Cubic TiAgSn from first principles

This crystal was built from ScAgSn (F-43m) by replacing Sc by Ti.

How was it computed?
PBEsol: plane-wave DFT (our DFT code), gave the structure
HSE06: hybrid DFT (our DFT code), relaxed for itself
PET-OMat-S: machine-learned potential, relaxed for itself

Computing times, on virtual CPUs of a shared AMD EPYC server
Method | k-points | One run
PBEsol (our DFT code) | 9×9×9 | 26 s on 1 CPU
r2SCAN (our DFT code) | 9×9×9 | 25 s on 1 CPU
OFR2 (VASP) | 9×9×9 | not given
HSE06 (our DFT code) | 7×7×7 | 38 s on 4 CPUs
PET-OMat-S | n/a | under 1 s on 1 CPU
PBEsol+DMFT (w2dynamics) | 16×16×16 | not given
One run is the wall time to compute the 3-atom cell from scratch, at fixed geometry with those k-points, plus any analysis of its bands, orbitals and charges, which differs between methods. DMFT's k-points and times are for primitive cells, which can have fewer atoms, and one run covers its bands and all the iterations of its loop.

The plasma energy is the unscreened one, from the bands' slopes on the Fermi surface, which was sampled on a fine grid of its own, and not on the k-mesh. It is not the plasmon's energy, which is shifted by transitions between bands. Among metals that have been measured, Drude fits to optical data mostly come within 10% of such values for simple and noble metals. They are up to about 40% lower for transition metals and their compounds, and lower still for strongly correlated ones. HSE06 tends to make a metal's bands too wide and its moments too large, so a GGA is often nearer to measurement. Bulk TiAgSn was computed with parallel spins. At its relaxed geometry under PBEsol, one antiparallel start ends about 15 meV per magnetic atom lower, so the moment, gap and stability given are not the ground state's.

Where are the atoms?
Cubic, F-43m (No. 216), with a = 6.277 Å
Ti 4a (0, 0, 0)
Ag 4c (1/4, 1/4, 1/4)
Sn 4b (0, 0, 1/2)

What does the calculation predict?
Property | PBEsol | HSE06 | PET-OMat-S
Formation energy (eV/atom) | 0.035 | 0.128 | 0.071
Spin moment per atom (μB) | 0.19 | 0.33 | n/a
Volume per atom (Å³) | 20.61 | 21.25 | 21.44
Drude plasma energy (mean over directions), in eV | 2.88 | n/a | n/a

It has no band gap in PBEsol, and the states at the Fermi level are mainly Ti d. It has none in HSE06 either. r2SCAN in our DFT code disagrees on the Drude plasma energy (mean over directions), giving 2.02 eV. Dynamical mean-field theory (PBEsol+DMFT in w2dynamics; U = 3.7 eV and J = 0.57 eV on Ti d) describes the paramagnet at 600 K. Such results depend on U and J. The paramagnet is a Fermi liquid. It has a mass enhancement of 1.5 and no large unscreened d moment.

What is known of its stability?
At 0 K, PBEsol finds no imaginary vibration at the zone centre, though HSE06 finds it unstable against strain. In PBEsol it is unstable against its elements.